Relaxed structures: Mo3Ru2Ni

One point defect at a time was put into Mo3Ru2Ni: Ni vacancy; Mo vacancy (next to 6 Mo, 3 Ni and 3 Ru); Ru vacancy. The perfect cell has 54 atoms. Its lattice was held, and the atoms relaxed.

A neutral Ni vacancy in Mo3Ru2Ni (P-6m2), 54-atom cell, relaxed in r2SCAN:
{"group": "P-6m2", "cell": {"a": 8.201, "c": 13.07}, "sites": [["Mo", "3k", 0.2219, 0.4438, 0.5], ["Mo", "3k", 0.2225, 0.1113, 0.5], ["Mo", "3k", 0.5549, 0.1099, 0.5], ["Mo", "6n", 0.2175, 0.1088, 0.155], ["Mo", "6n", 0.2227, 0.4455, 0.1604], ["Mo", "6n", 0.556, 0.1121, 0.1608], ["Ni", "1c", "1/3", "2/3", 0], ["Ni", "1e", "2/3", "1/3", 0], ["Ni", "6l", 0.0034, 0.3415, 0], ["Ru", "2g", 0, 0, 0.3307], ["Ru", "2h", "1/3", "2/3", 0.3312], ["Ru", "2i", "2/3", "1/3", 0.3315], ["Ru", "12o", 0.3328, 0.0005, 0.3267]]}

A neutral Ni vacancy in Mo3Ru2Ni (P-6m2), 54-atom cell, relaxed in PBEsol:
{"group": "P-6m2", "cell": {"a": 8.162, "c": 12.997}, "sites": [["Mo", "3k", 0.222, 0.444, 0.5], ["Mo", "3k", 0.2225, 0.1113, 0.5], ["Mo", "3k", 0.555, 0.11, 0.5], ["Mo", "6n", 0.2176, 0.1088, 0.1551], ["Mo", "6n", 0.2227, 0.4453, 0.1605], ["Mo", "6n", 0.556, 0.112, 0.1607], ["Ni", "1c", "1/3", "2/3", 0], ["Ni", "1e", "2/3", "1/3", 0], ["Ni", "6l", 0.0038, 0.3413, 0], ["Ru", "2g", 0, 0, 0.3303], ["Ru", "2h", "1/3", "2/3", 0.331], ["Ru", "2i", "2/3", "1/3", 0.3311], ["Ru", "12o", 0.3327, 0.0005, 0.3271]]}

A neutral Mo vacancy (next to 6 Mo, 3 Ni and 3 Ru) in Mo3Ru2Ni (P-6m2), 54-atom cell, relaxed in r2SCAN:
{"group": "P3m1", "cell": {"a": 8.201, "c": 13.07}, "sites": [["Mo", "1a", 0, 0, 0.1617], ["Mo", "1a", 0, 0, 0.4991], ["Mo", "1b", "1/3", "2/3", 0.1601], ["Mo", "1b", "1/3", "2/3", 0.5013], ["Mo", "1b", "1/3", "2/3", 0.8388], ["Mo", "1c", "2/3", "1/3", 0.1615], ["Mo", "1c", "2/3", "1/3", 0.4986], ["Mo", "1c", "2/3", "1/3", 0.8402], ["Mo", "6e", 0.0005, 0.3332, 0.1594], ["Mo", "6e", 0.0007, 0.3334, 0.5024], ["Mo", "6e", 0.0022, 0.3255, 0.8402], ["Ni", "3d", 0.1085, 0.217, 0.9995], ["Ni", "3d", 0.1122, 0.5561, 0.9978], ["Ni", "3d", 0.4443, 0.2221, 0.9999], ["Ru", "3d", 0.1097, 0.2193, 0.6714], ["Ru", "3d", 0.1103, 0.5551, 0.6719], ["Ru", "3d", 0.1111, 0.5555, 0.3289], ["Ru", "3d", 0.1114, 0.2227, 0.3287], ["Ru", "3d", 0.4443, 0.2221, 0.3284], ["Ru", "3d", 0.4452, 0.2226, 0.669]]}

A neutral Mo vacancy (next to 6 Mo, 3 Ni and 3 Ru) in Mo3Ru2Ni (P-6m2), 54-atom cell, relaxed in PBEsol:
{"group": "P3m1", "cell": {"a": 8.162, "c": 12.997}, "sites": [["Mo", "1a", 0, 0, 0.1615], ["Mo", "1a", 0, 0, 0.4992], ["Mo", "1b", "1/3", "2/3", 0.1599], ["Mo", "1b", "1/3", "2/3", 0.5013], ["Mo", "1b", "1/3", "2/3", 0.8387], ["Mo", "1c", "2/3", "1/3", 0.1611], ["Mo", "1c", "2/3", "1/3", 0.4988], ["Mo", "1c", "2/3", "1/3", 0.84], ["Mo", "6e", 0.0005, 0.3332, 0.1594], ["Mo", "6e", 0.0006, 0.3333, 0.5021], ["Mo", "6e", 0.0021, 0.3258, 0.8401], ["Ni", "3d", 0.1084, 0.2168, 0.9996], ["Ni", "3d", 0.1121, 0.5561, 0.998], ["Ni", "3d", 0.4442, 0.2221, 0.9998], ["Ru", "3d", 0.1097, 0.2194, 0.6711], ["Ru", "3d", 0.1104, 0.5552, 0.6718], ["Ru", "3d", 0.1111, 0.5556, 0.3292], ["Ru", "3d", 0.1113, 0.2226, 0.329], ["Ru", "3d", 0.4444, 0.2222, 0.3286], ["Ru", "3d", 0.4451, 0.2225, 0.6694]]}

A neutral Ru vacancy in Mo3Ru2Ni (P-6m2), 54-atom cell, relaxed in r2SCAN:
{"group": "P3m1", "cell": {"a": 8.201, "c": 13.07}, "sites": [["Mo", "3d", 0.2202, 0.1101, 0.1648], ["Mo", "3d", 0.2204, 0.1102, 0.4956], ["Mo", "3d", 0.2218, 0.4436, 0.8401], ["Mo", "3d", 0.2223, 0.1111, 0.8395], ["Mo", "3d", 0.2223, 0.4446, 0.1596], ["Mo", "3d", 0.2228, 0.4455, 0.5003], ["Mo", "3d", 0.5552, 0.1103, 0.8394], ["Mo", "3d", 0.556, 0.112, 0.5013], ["Mo", "3d", 0.5562, 0.1124, 0.1587], ["Ni", "1a", 0, 0, 0.0003], ["Ni", "1b", "1/3", "2/3", 0.9998], ["Ni", "1c", "2/3", "1/3", 0.9992], ["Ni", "6e", 0.3324, 0.0022, 0.001], ["Ru", "1a", 0, 0, 0.6732], ["Ru", "1b", "1/3", "2/3", 0.3285], ["Ru", "1b", "1/3", "2/3", 0.673], ["Ru", "1c", "2/3", "1/3", 0.3278], ["Ru", "1c", "2/3", "1/3", 0.6725], ["Ru", "6e", 0.3328, 0.0004, 0.6691], ["Ru", "6e", 0.3382, 0.0007, 0.3296]]}

A neutral Ru vacancy in Mo3Ru2Ni (P-6m2), 54-atom cell, relaxed in PBEsol:
{"group": "P3m1", "cell": {"a": 8.162, "c": 12.997}, "sites": [["Mo", "3d", 0.22, 0.11, 0.1646], ["Mo", "3d", 0.2202, 0.1101, 0.496], ["Mo", "3d", 0.2219, 0.4438, 0.8402], ["Mo", "3d", 0.2223, 0.4446, 0.1597], ["Mo", "3d", 0.2223, 0.1112, 0.8395], ["Mo", "3d", 0.2227, 0.4454, 0.5003], ["Mo", "3d", 0.5552, 0.1104, 0.8395], ["Mo", "3d", 0.556, 0.112, 0.501], ["Mo", "3d", 0.5562, 0.1124, 0.1588], ["Ni", "1a", 0, 0, 0.0004], ["Ni", "1b", "1/3", "2/3", 0], ["Ni", "1c", "2/3", "1/3", 0.9993], ["Ni", "6e", 0.3325, 0.002, 0.0009], ["Ru", "1a", 0, 0, 0.6728], ["Ru", "1b", "1/3", "2/3", 0.3289], ["Ru", "1b", "1/3", "2/3", 0.6724], ["Ru", "1c", "2/3", "1/3", 0.3282], ["Ru", "1c", "2/3", "1/3", 0.6721], ["Ru", "6e", 0.3328, 0.0004, 0.6691], ["Ru", "6e", 0.3377, 0.0006, 0.3297]]}
